Orthorhombic AuS2Br from first principles

The starting structure is a calculated one from the Alexandria database (agm005595430).

HSE06+D3: hybrid DFT (VASP), gave the structure
r2SCAN+D3(BJ): meta-GGA DFT (VASP), relaxed for itself
RPA@r2SCAN: random-phase approximation (VASP), at the HSE06+D3 geometry

Computing times, on virtual CPUs of a shared Intel Xeon server
Method | k-points | One run
HSE06+D3 (VASP) | 3×3×4 | 7.4 min on 8 CPUs
r2SCAN+D3(BJ) (VASP) | 4×4×6 | 2.7 min on 1 CPU
r2SCAN+rVV10 (VASP) | 4×4×6 | 2.5 min on 4 CPUs
SCAN+rVV10 (VASP) | 4×4×6 | 3.7 min on 1 CPU
DD-r2SCANH (VASP) | 2×2×4 | 2.5 min on 4 CPUs
RPA@r2SCAN (VASP) | n/a | 1.7 h on 16 CPUs
One run is the wall time to compute the 8-atom cell from scratch, at fixed geometry with those k-points, plus any analysis of its bands, orbitals and charges, which differs between methods. One run of DD-r2SCANH (VASP) leaves out the run for its permittivity. Semilocal runs correct the energies, forces and stresses of HSE06+D3 (VASP) for a coarse k-mesh, and a single run's time leaves them out. The RPA's time for a cell covers about twenty starts of its program, on the primitive cell and several k-meshes, which count as one run.

The formation energy's elemental references include the Br2 molecule and the S8 molecule. The RPA's numerical error is about 5 meV per atom in a crystal with a clear gap and 15 in one without, or at times three times that, so it doesn't resolve smaller differences. HSE06+D3 (VASP): In tests on layered crystals, this functional mostly had a layer's own lattice within 1%, but put the layers 2 to 3% too far apart. The HSE06+D3 k-mesh is coarse, which can put its gap about 0.05 eV off.

The crystal is orthorhombic (C2221). Its primitive cell in POSCAR format:
AuS2Br
1.0
4.1909 -5.8121 0
4.1909 5.8121 0
0 0 4.4363
S Br Au
4 2 2
Direct
0.7235 0.4994 0.2967
0.2765 0.5006 0.7967
0.4994 0.7235 0.7033
0.5006 0.2765 0.2033
0.873 0.127 0.75
0.127 0.873 0.25
0.2168 0.2168 0.5
0.7832 0.7832 0

Au has 2 Br at 2.59 and 2 S at 2.35 Å.

Band gap (eV): HSE06+D3 gives 1.65, r2SCAN+D3(BJ) gives 1.11
Formation energy (eV/atom): r2SCAN+D3(BJ) gives −0.211, RPA@r2SCAN gives −0.094
Volume per atom (Å³): HSE06+D3 gives 27.01, r2SCAN+D3(BJ) gives 26.00
Harmonic-mean electron mass (m_e): r2SCAN+D3(BJ) gives 0.380

In HSE06+D3 the gap is nearly direct. Local-orbital LDA in the program SIESTA disagrees on the harmonic-mean electron mass, giving 0.607 m_e.

At 0 K, rev-vdW-DF2 in the program VASP finds almost no stiffness against one strain.